Relaxed structures: MoSiC2

Films of MoSiC2 with (11-20) faces were cut to different thicknesses. Each has the bulk's composition, and bare surfaces. Indices refer to the conventional cell of the ordered crystal (R3m). The in-plane lattice was held at the bulk's, and all atoms relaxed.

The (11-20) surface of MoSiC2 (R3m), 4.7 Å film, relaxed in PBE (GPAW):
12
Lattice="5.8678 0.0003 0 -1.6539 5.1356 0 0 0 16.115" pbc="T T F"
C 2.715 0.043 6.403
C -0.814 2.543 6.525
Mo 3.217 1.91 6.718
Si -0.512 4.321 6.782
C 0.037 0.021 8.057
Si 0.085 1.889 8.057
C 1.847 2.699 8.057
Mo 2.14 4.72 8.057
Si -0.512 4.321 9.333
Mo 3.217 1.91 9.397
C -0.814 2.543 9.59
C 2.715 0.043 9.712
